Relaxed structures: SrNi2Sb2

Films of SrNi2Sb2 with (100) faces were cut to different thicknesses. Each has the bulk's composition, and bare surfaces. Indices refer to the conventional cell of the ordered crystal (P4/nmm). The in-plane lattice was held at the bulk's, and all atoms relaxed.

The (100) surface of SrNi2Sb2 (P4/nmm), 4.5 Å film, relaxed in r2SCAN:
10
Lattice="4.4975 0 0 0 10.21 0 0 0 15.2282" pbc="T T F"
Sb 2.249 4.935 6.228
Sb 0 1.385 6.389
Sr 0 7.612 6.469
Ni 0 3.924 6.842
Ni 2.249 0.287 7.016
Ni 0 9.923 8.212
Ni 2.249 6.286 8.386
Sr 2.249 2.598 8.759
Sb 2.249 8.825 8.839
Sb 0 5.275 9.001

The (100) surface of SrNi2Sb2 (P4/nmm), 4.5 Å film, relaxed in PBEsol:
10
Lattice="4.4562 0 0 0 10.1236 0 0 0 15.2282" pbc="T T F"
Sb 2.228 4.887 6.236
Sb 0 1.376 6.379
Sr 0 7.555 6.492
Ni 0 3.877 6.854
Ni 2.228 0.278 7.014
Ni 0 9.845 8.214
Ni 2.228 6.247 8.374
Sr 2.228 2.568 8.736
Sb 2.228 8.748 8.849
Sb 0 5.236 8.992

The (100) surface of SrNi2Sb2 (P4/nmm), 6.7 Å film, relaxed in r2SCAN:
15
Lattice="4.4975 0 0 0 10.21 0 0 0 17.4564" pbc="T T F"
Sb 2.249 5.048 6.239
Sr 0 7.699 6.442
Sb 0 1.266 6.485
Ni 0 3.871 6.611
Ni 2.249 0.182 6.925
Sr 2.249 2.592 8.728
Sb 0 5.156 8.728
Ni 2.249 6.209 8.728
Sb 2.249 8.75 8.728
Ni 0 10.173 8.728
Ni 2.249 0.182 10.531
Ni 0 3.871 10.846
Sb 0 1.266 10.971
Sr 0 7.699 11.014
Sb 2.249 5.048 11.218

The (100) surface of SrNi2Sb2 (P4/nmm), 6.7 Å film, relaxed in PBEsol:
15
Lattice="4.4562 0 0 0 10.1236 0 0 0 17.4564" pbc="T T F"
Sb 2.228 5.005 6.267
Sb 0 1.268 6.495
Sr 0 7.641 6.473
Ni 0 3.826 6.617
Ni 2.228 0.179 6.932
Sr 2.228 2.564 8.728
Sb 0 5.102 8.728
Ni 2.228 6.164 8.728
Sb 2.228 8.672 8.728
Ni 0 10.087 8.728
Ni 2.228 0.179 10.524
Ni 0 3.826 10.84
Sb 0 1.268 10.961
Sr 0 7.641 10.983
Sb 2.228 5.005 11.189

The (100) surface of SrNi2Sb2 (P4/nmm), 8.9 Å film, relaxed in r2SCAN:
20
Lattice="4.4975 0 0 0 10.21 0 0 0 19.6846" pbc="T T F"
Sb 2.249 5.085 6.255
Sb 0 1.271 6.37
Sr 0 7.783 6.522
Ni 0 3.874 6.581
Ni 2.249 0.185 6.921
Ni 0 10.201 8.547
Ni 2.249 6.316 8.63
Sr 2.249 2.541 8.653
Sb 0 5.135 8.701
Sb 2.249 8.915 8.884
Sb 0 1.295 10.801
Sb 2.249 5.075 10.984
Sr 0 7.669 11.032
Ni 2.249 0.009 11.138
Ni 0 3.894 11.055
Ni 0 10.025 12.764
Ni 2.249 6.336 13.104
Sr 2.249 2.427 13.162
Sb 2.249 8.939 13.314
Sb 0 5.125 13.429

The (100) surface of SrNi2Sb2 (P4/nmm), 8.9 Å film, relaxed in PBEsol:
20
Lattice="4.4562 0 0 0 10.1236 0 0 0 19.6846" pbc="T T F"
Sb 2.228 5.032 6.293
Sb 0 1.276 6.382
Ni 0 3.828 6.604
Sr 0 7.725 6.57
Ni 2.228 0.179 6.933
Ni 0 10.117 8.544
Ni 2.228 6.284 8.634
Sr 2.228 2.514 8.664
Sb 0 5.089 8.718
Sb 2.228 8.845 8.907
Sb 0 1.279 10.777
Sb 2.228 5.035 10.967
Sr 0 7.61 11.021
Ni 2.228 0.006 11.141
Ni 0 3.839 11.051
Ni 0 9.944 12.752
Sr 2.228 2.399 13.114
Ni 2.228 6.296 13.081
Sb 2.228 8.847 13.302
Sb 0 5.092 13.392
